Relaxed structures: MgAl2S2Se2

One point defect at a time was put into MgAl2S2Se2: Al vacancy; Mg interstitial; Se interstitial. The perfect cell has 28 atoms. Its lattice was held, and the atoms relaxed.

A neutral Mg interstitial in MgAl2S2Se2 (I41md), 28-atom cell, relaxed in PBEsol (VASP):
29
Lattice="0 7.3676 0 7.3676 0 0 0 0 -10.4714" pbc="T T T"
Mg 0.018 3.596 -10.027
Se 3.702 5.533 -9.351
Se 3.702 1.66 -9.35
Al 1.912 7.28 -9.236
Al 5.492 7.28 -9.236
S 0.018 1.456 -9.124
S 0.018 5.736 -9.125
Mg 3.702 3.597 -7.719
Al 0.018 1.743 -6.654
Al 0.018 5.448 -6.654
Se 1.766 7.279 -6.723
Se 5.638 7.279 -6.723
S 1.615 3.595 -6.546
S 5.788 3.595 -6.546
Mg 3.702 7.28 -5.089
Se 0.018 1.804 -4.137
Al 1.823 3.596 -4.123
Al 5.581 3.596 -4.123
Se 0.018 5.388 -4.137
S 3.702 2.013 -3.882
S 3.702 5.178 -3.883
Mg 0.018 1.48 -1.635
Mg 0.018 5.712 -1.635
Al 3.702 1.739 -1.44
Se 1.859 3.596 -1.423
Se 5.545 3.596 -1.423
Al 3.702 5.454 -1.441
S 1.974 7.28 -1.256
S 5.429 7.28 -1.256

A neutral Se interstitial in MgAl2S2Se2 (I41md), 28-atom cell, relaxed in PBEsol (VASP):
29
Lattice="0 7.3676 0 7.3676 0 0 0 0 -10.4714" pbc="T T T"
Mg 7.261 3.679 -10.342
Se 3.76 1.635 -9.352
Se 3.744 5.578 -9.376
Al 1.901 7.338 -9.157
S 0.073 5.699 -8.951
Al 5.51 7.196 -8.953
S 0.358 1.792 -8.879
Mg 3.716 3.597 -7.762
Al 0.087 5.443 -6.588
Se 1.795 7.322 -6.626
Se 5.737 7.361 -6.573
Al 0.097 1.864 -6.529
S 5.766 3.654 -6.462
S 1.692 3.672 -6.426
Mg 3.738 0.019 -5.035
Se 7.328 1.968 -4.057
Se 7.315 5.351 -4.096
Al 1.793 3.687 -4.022
Al 5.414 3.674 -4.049
S 3.555 2.129 -3.914
S 3.574 5.28 -3.915
Mg 0.167 7.306 -2.59
S 5.05 0.002 -2.074
Al 3.578 1.814 -1.472
Se 1.878 3.655 -1.455
Se 5.313 3.723 -1.522
Al 3.615 5.503 -1.488
S 2.093 7.271 -1.172
Se 6.458 0.834 -0.432
